Computed properties of La5YO9 (P3m1)

The starting structure is that of La2O3 (P-3m1), with 1/6 of the La replaced by Y in one ordered arrangement.

Method
Quantum ESPRESSO relaxed the cell in PBE, with GBRV 1.5 ultrasoft PBE pseudopotentials, cutoffs of 40 Ry for the orbitals and 320 Ry for the density, and Gaussian smearing of 0.02 eV. A copy was also relaxed with the machine-learned potential MACE-MPA-0.

Computing times, on virtual CPUs of a shared server
Method | k-points | One run
PBE (Quantum ESPRESSO) | 8×8×2 | 3 min on 8 CPUs
MACE-MPA-0 | n/a | under 1 s on 1 CPU
One run is the wall time to compute the 15-atom cell from scratch, at fixed geometry with those k-points, plus any analysis of its bands, orbitals and charges, which differs between methods.

Structure
The crystal is trigonal, P3m1 (No. 156), with a = 3.904 Å, c = 18.419 Å. Its sites are O 1a (0, 0, 0.8730), 1b (1/3, 2/3, 0.7778), 1c (2/3, 1/3, 0.9930), 1a (0, 0, 0.5541), 1b (1/3, 2/3, 0.4558), 1c (2/3, 1/3, 0.6724), 1a (0, 0, 0.2136), 1b (1/3, 2/3, 0.1154), 1c (2/3, 1/3, 0.3336); Y 1a (0, 0, 0.7516); La 1b (1/3, 2/3, 0.9122), 1a (0, 0, 0.4211), 1b (1/3, 2/3, 0.5931), 1a (0, 0, 0.0807), 1b (1/3, 2/3, 0.2527). La has 7 O at 2.34 to 2.77 Å; Y has 7 O at 2.24 to 2.68 Å.

Stability
At 0 K, MACE-MPA-0 finds no imaginary vibration in a supercell of 60 atoms.

Properties
Method | Band gap (eV) | Formation energy (eV/atom) | Volume per atom (Å³) | Bulk modulus (GPa)
PBE | 3.83 | −3.408 | 16.20 | n/a
MACE-MPA-0 | n/a | −3.594 | 16.09 | 110

In PBE the gap is indirect; the valence edge is mainly O p; the conduction edge is mainly La d and La f. The hybrid PBE0@PBE in the program GPAW has no result, as it didn't converge within the allowed steps.